Relaxed structures: LiVF6

A uniaxial stress strained LiVF6 along [001]. Positive strain is tensile. Indices refer to the conventional cell of the ordered crystal (C2/m). The atoms and the rest of the lattice relaxed, so that the only stress is the imposed one.

LiVF6 (C2/m), -2.4% uniaxial strain along [001], relaxed in r2SCAN:
{"group": "C2/m", "cell": {"a": 8.87, "b": 5.387, "c": 5.036, "beta": 124.51}, "sites": [["F", "4i", 0.2324, 0.5, 0.6257], ["F", "8j", 0.0518, 0.266, 0.7891], ["Li", "2a", 0, 0, 0], ["V", "2d", 0, 0.5, 0.5]]}

LiVF6 (C2/m), -2.4% uniaxial strain along [001], relaxed in PBEsol:
{"group": "C2/m", "cell": {"a": 9.111, "b": 5.411, "c": 5.206, "beta": 124.81}, "sites": [["F", "4i", 0.2324, 0.5, 0.806], ["F", "8j", 0.0364, 0.267, 0.3008], ["Li", "2a", 0, 0, 0], ["V", "2d", 0, 0.5, 0.5]]}

LiVF6 (C2/m), -2.4% uniaxial strain along [001], relaxed in r2SCAN+D3(BJ):
{"group": "C2/m", "cell": {"a": 8.755, "b": 5.367, "c": 4.957, "beta": 124.22}, "sites": [["F", "4i", 0.2325, 0.5, 0.6139], ["F", "8j", 0.0568, 0.2652, 0.795], ["Li", "2a", 0, 0, 0], ["V", "2d", 0, 0.5, 0.5]]}

LiVF6 (C2/m), -1.2% uniaxial strain along [001], relaxed in r2SCAN:
{"group": "C2/m", "cell": {"a": 8.917, "b": 5.368, "c": 5.098, "beta": 124.81}, "sites": [["F", "4i", 0.233, 0.5, 0.6327], ["F", "8j", 0.0493, 0.2655, 0.7852], ["Li", "2a", 0, 0, 0], ["V", "2d", 0, 0.5, 0.5]]}

LiVF6 (C2/m), -1.2% uniaxial strain along [001], relaxed in PBEsol:
{"group": "C2/m", "cell": {"a": 9.168, "b": 5.394, "c": 5.27, "beta": 125.07}, "sites": [["F", "4i", 0.2329, 0.5, 0.7974], ["F", "8j", 0.0321, 0.2665, 0.2978], ["Li", "2a", 0, 0, 0], ["V", "2d", 0, 0.5, 0.5]]}

LiVF6 (C2/m), -1.2% uniaxial strain along [001], relaxed in r2SCAN+D3(BJ):
{"group": "C2/m", "cell": {"a": 8.796, "b": 5.347, "c": 5.017, "beta": 124.53}, "sites": [["F", "4i", 0.2331, 0.5, 0.6202], ["F", "8j", 0.0546, 0.2647, 0.7915], ["Li", "2a", 0, 0, 0], ["V", "2d", 0, 0.5, 0.5]]}

LiVF6 (C2/m), +1.2% uniaxial strain along [001], relaxed in r2SCAN:
{"group": "C2/m", "cell": {"a": 9.015, "b": 5.332, "c": 5.222, "beta": 125.39}, "sites": [["F", "4i", 0.2341, 0.5, 0.6465], ["F", "8j", 0.044, 0.2644, 0.7771], ["Li", "2a", 0, 0, 0], ["V", "2d", 0, 0.5, 0.5]]}

LiVF6 (C2/m), +1.2% uniaxial strain along [001], relaxed in PBEsol:
{"group": "C2/m", "cell": {"a": 9.271, "b": 5.36, "c": 5.398, "beta": 125.56}, "sites": [["F", "4i", 0.234, 0.5, 0.7778], ["F", "8j", 0.0222, 0.2655, 0.2907], ["Li", "2a", 0, 0, 0], ["V", "2d", 0, 0.5, 0.5]]}

LiVF6 (C2/m), +1.2% uniaxial strain along [001], relaxed in r2SCAN+D3(BJ):
{"group": "C2/m", "cell": {"a": 8.886, "b": 5.308, "c": 5.139, "beta": 125.16}, "sites": [["F", "4i", 0.2343, 0.5, 0.6322], ["F", "8j", 0.0504, 0.2635, 0.7845], ["Li", "2a", 0, 0, 0], ["V", "2d", 0, 0.5, 0.5]]}

LiVF6 (C2/m), +2.4% uniaxial strain along [001], relaxed in r2SCAN (doubtful: two programs disagree under PBEsol):
{"group": "C2/m", "cell": {"a": 9.062, "b": 5.316, "c": 5.284, "beta": 125.66}, "sites": [["F", "4i", 0.2347, 0.5, 0.8157], ["F", "8j", 0.041, 0.2639, 0.3092], ["Li", "2a", 0, 0, 0], ["V", "2d", 0, 0.5, 0.5]]}

LiVF6 (C2/m), +2.4% uniaxial strain along [001], relaxed in PBEsol (doubtful: two programs disagree under PBEsol):
{"group": "C2/m", "cell": {"a": 9.351, "b": 5.353, "c": 5.462, "beta": 125.73}, "sites": [["F", "4i", 0.2345, 0.5, 0.7438], ["F", "8j", 0.0047, 0.2653, 0.2738], ["Li", "2a", 0, 0, 0], ["V", "2d", 0, 0.5, 0.5]]}

LiVF6 (C2/m), +2.4% uniaxial strain along [001], relaxed in r2SCAN+D3(BJ):
{"group": "C2/m", "cell": {"a": 8.934, "b": 5.291, "c": 5.2, "beta": 125.49}, "sites": [["F", "4i", 0.2349, 0.5, 0.6387], ["F", "8j", 0.0481, 0.263, 0.7808], ["Li", "2a", 0, 0, 0], ["V", "2d", 0, 0.5, 0.5]]}

LiVF6 (C2/m), +2.4% uniaxial strain along [001], other dimensions held, relaxed in r2SCAN:
{"group": "C2/m", "cell": {"a": 9.035, "b": 5.349, "c": 5.284, "beta": 125.74}, "sites": [["F", "4i", 0.2356, 0.5, 0.6537], ["F", "8j", 0.0413, 0.2652, 0.7729], ["Li", "2a", 0, 0, 0], ["V", "2d", 0, 0.5, 0.5]]}

LiVF6 (C2/m), +2.4% uniaxial strain along [001], other dimensions held, relaxed in PBEsol:
{"group": "C2/m", "cell": {"a": 9.311, "b": 5.383, "c": 5.462, "beta": 125.9}, "sites": [["F", "4i", 0.2354, 0.5, 0.7627], ["F", "8j", 0.0139, 0.2665, 0.2837], ["Li", "2a", 0, 0, 0], ["V", "2d", 0, 0.5, 0.5]]}

LiVF6 (C2/m), +2.4% uniaxial strain along [001], other dimensions held, relaxed in r2SCAN+D3(BJ):
{"group": "C2/m", "cell": {"a": 8.911, "b": 5.328, "c": 5.2, "beta": 125.5}, "sites": [["F", "4i", 0.2357, 0.5, 0.6396], ["F", "8j", 0.0479, 0.2644, 0.7804], ["Li", "2a", 0, 0, 0], ["V", "2d", 0, 0.5, 0.5]]}
